Relaxed structures: MgInBi

Films of MgInBi with (110) faces were cut to different thicknesses. Each has the bulk's composition, and bare surfaces. The in-plane lattice was held at the bulk's, and all atoms relaxed.

MgInBi (F-43m), relaxed in PBEsol (VASP):
{"group": "F-43m", "cell": {"a": 7.006}, "sites": [["Bi", "4d", 0.25, 0.25, 0.75], ["In", "4c", 0.25, 0.25, 0.25], ["Mg", "4a", 0, 0, 0]]}

MgInBi (F-43m), relaxed in SG4 (VASP):
{"group": "F-43m", "cell": {"a": 6.992}, "sites": [["Bi", "4d", 0.25, 0.25, 0.75], ["In", "4c", 0.25, 0.25, 0.25], ["Mg", "4a", 0, 0, 0]]}

The (110) surface of MgInBi (F-43m), 5.0 Å film, relaxed in r2SCAN (VASP):
6
Lattice="7.0571 0 0 0 4.9901 0 0 0 15.4753" pbc="T T F"
In 5.633 0 6.028
Mg 3.236 2.495 6.577
Bi 1.716 0 6.853
Bi 5.245 2.495 8.622
Mg 6.765 0 8.898
In 2.105 2.495 9.448

The (110) surface of MgInBi (F-43m), 5.0 Å film, relaxed in PBEsol (VASP):
6
Lattice="7.0058 0 0 0 4.9538 0 0 0 15.4753" pbc="T T F"
In 5.465 0 6.345
Mg 3.35 2.477 6.452
Bi 1.694 0 6.743
Bi 5.196 2.477 8.732
Mg 6.853 0 9.023
In 1.962 2.477 9.131

The (110) surface of MgInBi (F-43m), 5.0 Å film, relaxed in SG4 (VASP):
6
Lattice="6.9918 0 0 0 4.944 0 0 0 15.4753" pbc="T T F"
In 5.436 0 6.384
Mg 3.369 2.472 6.443
Bi 1.683 0 6.72
Bi 5.179 2.472 8.755
Mg 6.865 0 9.033
In 1.94 2.472 9.091

The (110) surface of MgInBi (F-43m), 7.4 Å film, relaxed in r2SCAN (VASP):
9
Lattice="7.0571 0 0 0 4.9901 0 0 0 17.9505" pbc="T T F"
Bi 1.697 0 6.341
In 5.375 0 6.558
Mg 3.36 2.495 6.561
Mg 0.242 0 8.975
In 1.766 2.495 8.975
Bi 5.356 2.495 8.975
In 5.375 0 11.392
Mg 3.36 2.495 11.389
Bi 1.697 0 11.61

The (110) surface of MgInBi (F-43m), 7.4 Å film, relaxed in PBEsol (VASP):
9
Lattice="7.0058 0 0 0 4.9538 0 0 0 17.9505" pbc="T T F"
Bi 1.661 0 6.354
Mg 3.346 2.477 6.52
In 5.327 0 6.604
Mg 0.247 0 8.975
In 1.8 2.477 8.975
Bi 5.308 2.477 8.975
In 5.327 0 11.346
Mg 3.346 2.477 11.431
Bi 1.661 0 11.597

The (110) surface of MgInBi (F-43m), 7.4 Å film, relaxed in SG4 (VASP):
9
Lattice="6.9918 0 0 0 4.944 0 0 0 17.9505" pbc="T T F"
Bi 1.655 0 6.356
Mg 3.348 2.472 6.515
In 5.306 0 6.61
Mg 0.244 0 8.975
In 1.809 2.472 8.975
Bi 5.298 2.472 8.975
In 5.306 0 11.34
Mg 3.348 2.472 11.435
Bi 1.655 0 11.595

The (110) surface of MgInBi (F-43m), 9.9 Å film, relaxed in r2SCAN (VASP):
12
Lattice="7.0571 0 0 0 4.9901 0 0 0 20.4258" pbc="T T F"
Bi 1.647 0 6.476
Mg 3.315 2.495 6.493
In 5.383 0 6.605
Bi 5.357 2.495 8.818
In 1.8 2.495 8.956
Mg 0.14 0 9.091
Mg 3.669 2.495 11.335
In 5.328 0 11.47
Bi 1.829 0 11.608
In 1.855 2.495 13.821
Mg 6.844 0 13.932
Bi 5.175 2.495 13.949

The (110) surface of MgInBi (F-43m), 9.9 Å film, relaxed in PBEsol (VASP):
12
Lattice="7.0058 0 0 0 4.9538 0 0 0 20.4258" pbc="T T F"
Bi 1.621 0 6.476
Mg 3.284 2.477 6.471
In 5.286 0 6.682
Bi 5.338 2.477 8.841
In 1.821 2.477 8.97
Mg 0.163 0 9.085
Mg 3.666 2.477 11.34
In 5.324 0 11.456
Bi 1.836 0 11.585
In 1.783 2.477 13.744
Mg 6.787 0 13.955
Bi 5.124 2.477 13.95

The (110) surface of MgInBi (F-43m), 9.9 Å film, relaxed in SG4 (VASP):
12
Lattice="6.9918 0 0 0 4.944 0 0 0 20.4258" pbc="T T F"
Bi 1.615 0 6.476
Mg 3.297 2.472 6.459
In 5.255 0 6.694
Bi 5.328 2.472 8.854
In 1.827 2.472 8.959
Mg 0.158 0 9.082
Mg 3.654 2.472 11.344
In 5.323 0 11.467
Bi 1.832 0 11.571
In 1.759 2.472 13.731
Bi 5.111 2.472 13.95
Mg 6.793 0 13.967

The (110) surface of MgInBi (F-43m), 12.4 Å film, relaxed in r2SCAN (VASP):
15
Lattice="7.0571 0 0 0 4.9901 0 0 0 22.901" pbc="T T F"
Bi 1.627 0 6.495
In 5.402 0 6.54
Mg 3.321 2.495 6.521
Bi 5.311 2.495 8.89
In 1.805 2.495 9.003
Mg 0.087 0 9.057
Bi 1.903 0 11.451
In 5.257 0 11.451
Mg 3.602 2.495 11.451
Mg 0.087 0 13.844
In 1.805 2.495 13.898
Bi 5.311 2.495 14.011
Bi 1.627 0 16.406
In 5.402 0 16.361
Mg 3.321 2.495 16.38

The (110) surface of MgInBi (F-43m), 12.4 Å film, relaxed in PBEsol (VASP):
15
Lattice="7.0058 0 0 0 4.9538 0 0 0 22.901" pbc="T T F"
Bi 1.602 0 6.502
Mg 3.293 2.477 6.493
In 5.304 0 6.626
Bi 5.277 2.477 8.904
In 1.82 2.477 9.008
Mg 0.101 0 9.068
Bi 1.899 0 11.451
In 5.25 0 11.451
Mg 3.595 2.477 11.451
Mg 0.101 0 13.833
In 1.82 2.477 13.893
Bi 5.277 2.477 13.997
In 5.304 0 16.275
Bi 1.602 0 16.399
Mg 3.293 2.477 16.408

The (110) surface of MgInBi (F-43m), 12.4 Å film, relaxed in SG4 (VASP):
15
Lattice="6.9918 0 0 0 4.944 0 0 0 22.901" pbc="T T F"
Bi 1.599 0 6.511
Mg 3.303 2.472 6.493
In 5.277 0 6.65
Bi 5.267 2.472 8.919
In 1.82 2.472 9.004
Mg 0.1 0 9.075
Bi 1.898 0 11.451
In 5.238 0 11.451
Mg 3.581 2.472 11.451
Mg 0.1 0 13.826
In 1.82 2.472 13.897
Bi 5.267 2.472 13.982
In 5.277 0 16.251
Bi 1.599 0 16.39
Mg 3.303 2.472 16.408
